Relaxed structures: Ca2Rh

The crystal structure of Ca2Rh was changed from Fm-3m to Pnma, I4/mmm or I4/mcm. The composition was held, and the atoms and the lattice relaxed within each structure's symmetry.

Ca2Rh (Fm-3m), relaxed in r2SCAN (our DFT code):
{"group": "Fm-3m", "cell": {"a": 6.878}, "sites": [["Ca", "8c", 0.25, 0.25, 0.25], ["Rh", "4a", 0, 0, 0]]}

Ca2Rh (Fm-3m), relaxed in PBEsol (our DFT code):
{"group": "Fm-3m", "cell": {"a": 6.813}, "sites": [["Ca", "8c", 0.25, 0.25, 0.25], ["Rh", "4a", 0, 0, 0]]}

Ca2Rh (Fm-3m), relaxed in HISS (our DFT code):
{"group": "Fm-3m", "cell": {"a": 6.939}, "sites": [["Ca", "8c", 0.25, 0.25, 0.25], ["Rh", "4a", 0, 0, 0]]}

Ca2Rh (Fm-3m), relaxed in HSE06 (our DFT code):
{"group": "Fm-3m", "cell": {"a": 6.927}, "sites": [["Ca", "8c", 0.25, 0.25, 0.25], ["Rh", "4a", 0, 0, 0]]}

Ca2Rh (Fm-3m), relaxed in optB88-vdW (SIESTA):
{"group": "Fm-3m", "cell": {"a": 6.85}, "sites": [["Ca", "8c", 0.25, 0.25, 0.25], ["Rh", "4a", 0, 0, 0]]}

Ca2Rh (Pnma), relaxed in PBEsol (our DFT code):
{"group": "Pnma", "cell": {"a": 7.413, "b": 4.352, "c": 8.995}, "sites": [["Ca", "4c", 0.0241, 0.25, 0.8278], ["Ca", "4c", 0.1526, 0.25, 0.4375], ["Rh", "4c", 0.2439, 0.75, 0.6298]]}

Ca2Rh (Pnma), relaxed in HISS (our DFT code):
{"group": "Pnma", "cell": {"a": 7.644, "b": 4.4, "c": 9.152}, "sites": [["Ca", "4c", 0.0206, 0.25, 0.8285], ["Ca", "4c", 0.1529, 0.25, 0.4378], ["Rh", "4c", 0.2407, 0.75, 0.6286]]}

Ca2Rh (Pnma), relaxed in HSE06 (our DFT code):
{"group": "Pnma", "cell": {"a": 7.603, "b": 4.403, "c": 9.138}, "sites": [["Ca", "4c", 0.0218, 0.25, 0.8285], ["Ca", "4c", 0.1525, 0.25, 0.4376], ["Rh", "4c", 0.2416, 0.75, 0.6289]]}

Ca2Rh (Pnma), relaxed in optB88-vdW (SIESTA):
{"group": "Pnma", "cell": {"a": 7.472, "b": 4.408, "c": 9.032}, "sites": [["Ca", "4c", 0.0251, 0.25, 0.8288], ["Ca", "4c", 0.1512, 0.25, 0.4365], ["Rh", "4c", 0.2448, 0.75, 0.6271]]}

Ca2Rh (I4/mmm), relaxed in PBEsol (our DFT code):
{"group": "I4/mmm", "cell": {"a": 3.422, "c": 13.289}, "sites": [["Ca", "4e", 0, 0, 0.377], ["Rh", "2a", 0, 0, 0]]}

Ca2Rh (I4/mmm), relaxed in HISS (our DFT code):
{"group": "I4/mmm", "cell": {"a": 3.483, "c": 13.57}, "sites": [["Ca", "4e", 0, 0, 0.3793], ["Rh", "2a", 0, 0, 0]]}

Ca2Rh (I4/mmm), relaxed in HSE06 (our DFT code):
{"group": "I4/mmm", "cell": {"a": 3.479, "c": 13.528}, "sites": [["Ca", "4e", 0, 0, 0.3786], ["Rh", "2a", 0, 0, 0]]}

Ca2Rh (I4/mmm), relaxed in optB88-vdW (SIESTA):
{"group": "I4/mmm", "cell": {"a": 3.476, "c": 12.987}, "sites": [["Ca", "4e", 0, 0, 0.3742], ["Rh", "2a", 0, 0, 0]]}

Ca2Rh (I4/mcm), relaxed in r2SCAN (our DFT code):
{"group": "I4/mcm", "cell": {"a": 7.007, "c": 6.273}, "sites": [["Ca", "8h", 0.1861, 0.3139, 0.5], ["Rh", "4a", 0, 0, 0.25]]}

Ca2Rh (I4/mcm), relaxed in HISS (our DFT code):
{"group": "I4/mcm", "cell": {"a": 7.008, "c": 6.383}, "sites": [["Ca", "8h", 0.1879, 0.3121, 0.5], ["Rh", "4a", 0, 0, 0.25]]}

Ca2Rh (I4/mcm), relaxed in HSE06 (our DFT code):
{"group": "I4/mcm", "cell": {"a": 7.017, "c": 6.335}, "sites": [["Ca", "8h", 0.1866, 0.3134, 0.5], ["Rh", "4a", 0, 0, 0.25]]}

Ca2Rh (I4/mcm), relaxed in optB88-vdW (SIESTA):
{"group": "I4/mcm", "cell": {"a": 6.974, "c": 6.244}, "sites": [["Ca", "8h", 0.1828, 0.3172, 0.5], ["Rh", "4a", 0, 0, 0.25]]}
